Relaxed structures: Hf2CN

Biaxial strain was applied to Hf2CN in the (001) plane. Positive strain is tensile. The atoms and the rest of the lattice relaxed, so that the only stress is the imposed one.

Hf2CN (P4/mmm), -0.8% biaxial strain in the (001) plane, relaxed in PBEsol (VASP):
{"group": "P4/mmm", "cell": {"a": 3.191, "c": 4.56}, "sites": [["C", "1d", 0.5, 0.5, 0.5], ["Hf", "1b", 0, 0, 0.5], ["Hf", "1c", 0.5, 0.5, 0], ["N", "1a", 0, 0, 0]]}

Hf2CN (P4/mmm), -1.6% biaxial strain in the (001) plane, relaxed in PBEsol (VASP):
{"group": "P4/mmm", "cell": {"a": 3.165, "c": 4.574}, "sites": [["C", "1d", 0.5, 0.5, 0.5], ["Hf", "1b", 0, 0, 0.5], ["Hf", "1c", 0.5, 0.5, 0], ["N", "1a", 0, 0, 0]]}

Hf2CN (P4/mmm), -2.4% biaxial strain in the (001) plane, relaxed in PBEsol (VASP):
{"group": "P4/mmm", "cell": {"a": 3.14, "c": 4.588}, "sites": [["C", "1d", 0.5, 0.5, 0.5], ["Hf", "1b", 0, 0, 0.5], ["Hf", "1c", 0.5, 0.5, 0], ["N", "1a", 0, 0, 0]]}

Hf2CN (P4/mmm), -2.4% biaxial strain in the (001) plane, other dimensions held, relaxed in PBEsol (VASP):
{"group": "P4/mmm", "cell": {"a": 3.14, "c": 4.547}, "sites": [["C", "1d", 0.5, 0.5, 0.5], ["Hf", "1b", 0, 0, 0.5], ["Hf", "1c", 0.5, 0.5, 0], ["N", "1a", 0, 0, 0]]}
